Relaxed structures: CaZr2TeO8

Biaxial strain was applied to CaZr2TeO8 in the (001) plane. Positive strain is tensile. Indices refer to the conventional cell of the ordered crystal (Cmmm). The atoms and the rest of the lattice relaxed, so that the only stress is the imposed one.

CaZr2TeO8 (Cmmm), relaxed in HSE06:
{"group": "Cmmm", "cell": {"a": 6.743, "b": 6.876, "c": 6.586}, "sites": [["Ca", "2a", 0, 0, 0], ["O", "4i", 0, 0.3213, 0], ["O", "4j", 0, 0.2846, 0.5], ["O", "8o", 0.195, 0, 0.2902], ["Te", "2d", 0, 0, 0.5], ["Zr", "4l", 0, 0.5, 0.2442]]}

CaZr2TeO8 (Cmmm), relaxed in r2SCAN+rVV10:
{"group": "Cmmm", "cell": {"a": 6.743, "b": 6.867, "c": 6.596}, "sites": [["Ca", "2a", 0, 0, 0], ["O", "4i", 0, 0.3199, 0], ["O", "4j", 0, 0.2854, 0.5], ["O", "8o", 0.195, 0, 0.2892], ["Te", "2d", 0, 0, 0.5], ["Zr", "4l", 0, 0.5, 0.2443]]}

CaZr2TeO8 (Cmmm), relaxed in HSEsol:
{"group": "Cmmm", "cell": {"a": 6.701, "b": 6.823, "c": 6.547}, "sites": [["Ca", "2a", 0, 0, 0], ["O", "4i", 0, 0.3206, 0], ["O", "4j", 0, 0.2852, 0.5], ["O", "8o", 0.1949, 0, 0.29], ["Te", "2d", 0, 0, 0.5], ["Zr", "4l", 0, 0.5, 0.2444]]}

CaZr2TeO8 (Cmmm), -3% biaxial strain in the (001) plane, relaxed in HSE06:
{"group": "Cmmm", "cell": {"a": 6.541, "b": 6.669, "c": 6.727}, "sites": [["Ca", "2a", 0, 0, 0], ["O", "4i", 0, 0.3199, 0], ["O", "4j", 0, 0.288, 0.5], ["O", "8o", 0.1939, 0, 0.2905], ["Te", "2d", 0, 0, 0.5], ["Zr", "4l", 0, 0.5, 0.242]]}

CaZr2TeO8 (Cmmm), -3% biaxial strain in the (001) plane, relaxed in PBEsol:
{"group": "Cmmm", "cell": {"a": 6.554, "b": 6.67, "c": 6.731}, "sites": [["Ca", "2a", 0, 0, 0], ["O", "4i", 0, 0.3188, 0], ["O", "4j", 0, 0.2905, 0.5], ["O", "8o", 0.1943, 0, 0.2877], ["Te", "2d", 0, 0, 0.5], ["Zr", "4l", 0, 0.5, 0.2413]]}

CaZr2TeO8 (Cmmm), -3% biaxial strain in the (001) plane, relaxed in r2SCAN:
{"group": "Cmmm", "cell": {"a": 6.556, "b": 6.682, "c": 6.75}, "sites": [["Ca", "2a", 0, 0, 0], ["O", "4i", 0, 0.3192, 0], ["O", "4j", 0, 0.2884, 0.5], ["O", "8o", 0.1938, 0, 0.2897], ["Te", "2d", 0, 0, 0.5], ["Zr", "4l", 0, 0.5, 0.2419]]}

CaZr2TeO8 (Cmmm), -3% biaxial strain in the (001) plane, relaxed in r2SCAN+rVV10:
{"group": "Cmmm", "cell": {"a": 6.54, "b": 6.661, "c": 6.742}, "sites": [["Ca", "2a", 0, 0, 0], ["O", "4i", 0, 0.3189, 0], ["O", "4j", 0, 0.2889, 0.5], ["O", "8o", 0.1936, 0, 0.2895], ["Te", "2d", 0, 0, 0.5], ["Zr", "4l", 0, 0.5, 0.2419]]}

CaZr2TeO8 (Cmmm), -3% biaxial strain in the (001) plane, relaxed in HSEsol:
{"group": "Cmmm", "cell": {"a": 6.5, "b": 6.618, "c": 6.691}, "sites": [["Ca", "2a", 0, 0, 0], ["O", "4i", 0, 0.3195, 0], ["O", "4j", 0, 0.2888, 0.5], ["O", "8o", 0.1936, 0, 0.2902], ["Te", "2d", 0, 0, 0.5], ["Zr", "4l", 0, 0.5, 0.242]]}

CaZr2TeO8 (Cmmm), -1.5% biaxial strain in the (001) plane, relaxed in HSE06:
{"group": "Cmmm", "cell": {"a": 6.642, "b": 6.773, "c": 6.653}, "sites": [["Ca", "2a", 0, 0, 0], ["O", "4i", 0, 0.3205, 0], ["O", "4j", 0, 0.2862, 0.5], ["O", "8o", 0.1946, 0, 0.2904], ["Te", "2d", 0, 0, 0.5], ["Zr", "4l", 0, 0.5, 0.2432]]}

CaZr2TeO8 (Cmmm), -1.5% biaxial strain in the (001) plane, relaxed in PBEsol:
{"group": "Cmmm", "cell": {"a": 6.655, "b": 6.773, "c": 6.653}, "sites": [["Ca", "2a", 0, 0, 0], ["O", "4i", 0, 0.3192, 0], ["O", "4j", 0, 0.2887, 0.5], ["O", "8o", 0.1951, 0, 0.2876], ["Te", "2d", 0, 0, 0.5], ["Zr", "4l", 0, 0.5, 0.2427]]}

CaZr2TeO8 (Cmmm), -1.5% biaxial strain in the (001) plane, relaxed in r2SCAN:
{"group": "Cmmm", "cell": {"a": 6.658, "b": 6.786, "c": 6.674}, "sites": [["Ca", "2a", 0, 0, 0], ["O", "4i", 0, 0.3196, 0], ["O", "4j", 0, 0.2866, 0.5], ["O", "8o", 0.1945, 0, 0.2896], ["Te", "2d", 0, 0, 0.5], ["Zr", "4l", 0, 0.5, 0.2431]]}

CaZr2TeO8 (Cmmm), -1.5% biaxial strain in the (001) plane, relaxed in r2SCAN+rVV10:
{"group": "Cmmm", "cell": {"a": 6.642, "b": 6.764, "c": 6.665}, "sites": [["Ca", "2a", 0, 0, 0], ["O", "4i", 0, 0.3192, 0], ["O", "4j", 0, 0.287, 0.5], ["O", "8o", 0.1944, 0, 0.2894], ["Te", "2d", 0, 0, 0.5], ["Zr", "4l", 0, 0.5, 0.2431]]}

CaZr2TeO8 (Cmmm), -1.5% biaxial strain in the (001) plane, relaxed in HSEsol:
{"group": "Cmmm", "cell": {"a": 6.6, "b": 6.721, "c": 6.615}, "sites": [["Ca", "2a", 0, 0, 0], ["O", "4i", 0, 0.3199, 0], ["O", "4j", 0, 0.2869, 0.5], ["O", "8o", 0.1944, 0, 0.2901], ["Te", "2d", 0, 0, 0.5], ["Zr", "4l", 0, 0.5, 0.2433]]}

CaZr2TeO8 (Cmmm), +1.5% biaxial strain in the (001) plane, relaxed in HSE06:
{"group": "Cmmm", "cell": {"a": 6.844, "b": 6.979, "c": 6.526}, "sites": [["Ca", "2a", 0, 0, 0], ["O", "4i", 0, 0.3224, 0], ["O", "4j", 0, 0.2834, 0.5], ["O", "8o", 0.1951, 0, 0.29], ["Te", "2d", 0, 0, 0.5], ["Zr", "4l", 0, 0.5, 0.2452]]}

CaZr2TeO8 (Cmmm), +1.5% biaxial strain in the (001) plane, relaxed in PBEsol:
{"group": "Cmmm", "cell": {"a": 6.858, "b": 6.979, "c": 6.52}, "sites": [["Ca", "2a", 0, 0, 0], ["O", "4i", 0, 0.3209, 0], ["O", "4j", 0, 0.2861, 0.5], ["O", "8o", 0.196, 0, 0.2872], ["Te", "2d", 0, 0, 0.5], ["Zr", "4l", 0, 0.5, 0.2449]]}

CaZr2TeO8 (Cmmm), +1.5% biaxial strain in the (001) plane, relaxed in r2SCAN:
{"group": "Cmmm", "cell": {"a": 6.861, "b": 6.992, "c": 6.544}, "sites": [["Ca", "2a", 0, 0, 0], ["O", "4i", 0, 0.3214, 0], ["O", "4j", 0, 0.2838, 0.5], ["O", "8o", 0.1953, 0, 0.2892], ["Te", "2d", 0, 0, 0.5], ["Zr", "4l", 0, 0.5, 0.2452]]}

CaZr2TeO8 (Cmmm), +1.5% biaxial strain in the (001) plane, relaxed in r2SCAN+rVV10:
{"group": "Cmmm", "cell": {"a": 6.844, "b": 6.97, "c": 6.534}, "sites": [["Ca", "2a", 0, 0, 0], ["O", "4i", 0, 0.3208, 0], ["O", "4j", 0, 0.2841, 0.5], ["O", "8o", 0.1953, 0, 0.289], ["Te", "2d", 0, 0, 0.5], ["Zr", "4l", 0, 0.5, 0.2452]]}

CaZr2TeO8 (Cmmm), +1.5% biaxial strain in the (001) plane, relaxed in HSEsol:
{"group": "Cmmm", "cell": {"a": 6.801, "b": 6.925, "c": 6.486}, "sites": [["Ca", "2a", 0, 0, 0], ["O", "4i", 0, 0.3216, 0], ["O", "4j", 0, 0.2839, 0.5], ["O", "8o", 0.1952, 0, 0.2898], ["Te", "2d", 0, 0, 0.5], ["Zr", "4l", 0, 0.5, 0.2454]]}

CaZr2TeO8 (Cmmm), +3% biaxial strain in the (001) plane, relaxed in HSE06:
{"group": "Cmmm", "cell": {"a": 6.946, "b": 7.082, "c": 6.472}, "sites": [["Ca", "2a", 0, 0, 0], ["O", "4i", 0, 0.3238, 0], ["O", "4j", 0, 0.2827, 0.5], ["O", "8o", 0.1949, 0, 0.2897], ["Te", "2d", 0, 0, 0.5], ["Zr", "4l", 0, 0.5, 0.246]]}

CaZr2TeO8 (Cmmm), +3% biaxial strain in the (001) plane, relaxed in PBEsol:
{"group": "Cmmm", "cell": {"a": 6.959, "b": 7.082, "c": 6.464}, "sites": [["Ca", "2a", 0, 0, 0], ["O", "4i", 0, 0.3222, 0], ["O", "4j", 0, 0.2854, 0.5], ["O", "8o", 0.196, 0, 0.2869], ["Te", "2d", 0, 0, 0.5], ["Zr", "4l", 0, 0.5, 0.2459]]}

CaZr2TeO8 (Cmmm), +3% biaxial strain in the (001) plane, relaxed in r2SCAN:
{"group": "Cmmm", "cell": {"a": 6.962, "b": 7.096, "c": 6.489}, "sites": [["Ca", "2a", 0, 0, 0], ["O", "4i", 0, 0.3227, 0], ["O", "4j", 0, 0.2831, 0.5], ["O", "8o", 0.1952, 0, 0.2889], ["Te", "2d", 0, 0, 0.5], ["Zr", "4l", 0, 0.5, 0.2461]]}

CaZr2TeO8 (Cmmm), +3% biaxial strain in the (001) plane, relaxed in r2SCAN+rVV10:
{"group": "Cmmm", "cell": {"a": 6.945, "b": 7.073, "c": 6.479}, "sites": [["Ca", "2a", 0, 0, 0], ["O", "4i", 0, 0.322, 0], ["O", "4j", 0, 0.2832, 0.5], ["O", "8o", 0.1954, 0, 0.2888], ["Te", "2d", 0, 0, 0.5], ["Zr", "4l", 0, 0.5, 0.2461]]}

CaZr2TeO8 (Cmmm), +3% biaxial strain in the (001) plane, relaxed in HSEsol:
{"group": "Cmmm", "cell": {"a": 6.902, "b": 7.028, "c": 6.432}, "sites": [["Ca", "2a", 0, 0, 0], ["O", "4i", 0, 0.3229, 0], ["O", "4j", 0, 0.283, 0.5], ["O", "8o", 0.1951, 0, 0.2896], ["Te", "2d", 0, 0, 0.5], ["Zr", "4l", 0, 0.5, 0.2462]]}

CaZr2TeO8 (Cmmm), +3% biaxial strain in the (001) plane, other dimensions held, relaxed in HSE06:
{"group": "Cmmm", "cell": {"a": 6.946, "b": 7.082, "c": 6.586}, "sites": [["Ca", "2a", 0, 0, 0], ["O", "4i", 0, 0.3249, 0], ["O", "4j", 0, 0.2829, 0.5], ["O", "8o", 0.1947, 0, 0.2909], ["Te", "2d", 0, 0, 0.5], ["Zr", "4l", 0, 0.5, 0.2452]]}

CaZr2TeO8 (Cmmm), +3% biaxial strain in the (001) plane, other dimensions held, relaxed in PBEsol:
{"group": "Cmmm", "cell": {"a": 6.959, "b": 7.082, "c": 6.583}, "sites": [["Ca", "2a", 0, 0, 0], ["O", "4i", 0, 0.3233, 0], ["O", "4j", 0, 0.2859, 0.5], ["O", "8o", 0.1957, 0, 0.2881], ["Te", "2d", 0, 0, 0.5], ["Zr", "4l", 0, 0.5, 0.2451]]}

CaZr2TeO8 (Cmmm), +3% biaxial strain in the (001) plane, other dimensions held, relaxed in r2SCAN:
{"group": "Cmmm", "cell": {"a": 6.962, "b": 7.096, "c": 6.605}, "sites": [["Ca", "2a", 0, 0, 0], ["O", "4i", 0, 0.3237, 0], ["O", "4j", 0, 0.2834, 0.5], ["O", "8o", 0.1949, 0, 0.2901], ["Te", "2d", 0, 0, 0.5], ["Zr", "4l", 0, 0.5, 0.2453]]}

CaZr2TeO8 (Cmmm), +3% biaxial strain in the (001) plane, other dimensions held, relaxed in r2SCAN+rVV10:
{"group": "Cmmm", "cell": {"a": 6.945, "b": 7.073, "c": 6.596}, "sites": [["Ca", "2a", 0, 0, 0], ["O", "4i", 0, 0.3231, 0], ["O", "4j", 0, 0.2837, 0.5], ["O", "8o", 0.195, 0, 0.29], ["Te", "2d", 0, 0, 0.5], ["Zr", "4l", 0, 0.5, 0.2454]]}

CaZr2TeO8 (Cmmm), +3% biaxial strain in the (001) plane, other dimensions held, relaxed in HSEsol:
{"group": "Cmmm", "cell": {"a": 6.902, "b": 7.028, "c": 6.547}, "sites": [["Ca", "2a", 0, 0, 0], ["O", "4i", 0, 0.324, 0], ["O", "4j", 0, 0.2833, 0.5], ["O", "8o", 0.1948, 0, 0.2909], ["Te", "2d", 0, 0, 0.5], ["Zr", "4l", 0, 0.5, 0.2455]]}
